Relaxed structures: SrBi2O6

In SrBi2O6, one O atom in 18 was replaced by N or Cl. All runs used one cell of 27 atoms, in which the atoms and the lattice relaxed.

N substituting for O in SrBi2O6 (P-31m), 1 in 18, spin-polarized, relaxed in PBEsol (VASP):
27
Lattice="5.5701 0 5.3088 -2.8402 4.8438 5.366 -2.8402 -4.8438 5.366" pbc="T T T"
O -1.063 -1.805 3.851
O 2.034 0 3.862
O -1.063 1.805 3.851
Sr -0.061 0 5.341
Sr 5.538 0 5.306
O 3.488 0 6.812
O -1.852 -3.042 6.857
O 0.948 -1.724 6.881
O -2.166 0 6.865
O 0.948 1.724 6.881
O -1.852 3.042 6.857
Bi -0.079 -3.22 8.032
Bi -2.871 -1.613 8.05
Bi 2.745 -1.616 7.978
Bi -2.871 1.613 8.05
Bi 2.745 1.616 7.978
Bi -0.079 3.22 8.032
O 1.722 -3.054 9.17
O -1.091 -1.788 9.208
O 2.105 0 9.197
O -1.091 1.788 9.208
O 1.722 3.054 9.17
O -3.574 0 9.257
Sr 0.068 0 10.607
O 0.933 -1.779 12.182
N -2.076 0 12.17
O 0.933 1.779 12.182

Cl substituting for O in SrBi2O6 (P-31m), 1 in 18, relaxed in PBEsol (VASP):
27
Lattice="5.4604 0 5.2072 -3.0305 4.9215 5.5174 -3.0305 -4.9215 5.5174" pbc="T T T"
Sr -0.014 0 0.036
O 2.148 0 3.767
O -1.138 -1.848 3.923
O -1.138 1.848 3.923
Sr -0.505 0 5.503
O 3.28 0 6.758
O 0.655 -1.697 7.005
O -2.573 0 7.014
O 0.655 1.697 7.005
O -2.113 -3.031 7.088
O -2.113 3.031 7.088
Bi 2.557 -1.625 7.938
Bi 2.557 1.625 7.938
Bi -0.341 -3.128 8.277
Bi -3.184 -1.616 8.282
Bi -3.184 1.616 8.282
Bi -0.341 3.128 8.277
O 1.555 -3.033 9.234
O 2.066 0 9.233
O 1.555 3.033 9.234
O -4.057 0 9.347
O -1.369 -1.687 9.423
O -1.369 1.687 9.423
Sr 0.096 0 10.69
Cl -2.583 0 11.933
O 0.545 -1.881 12.261
O 0.545 1.881 12.261
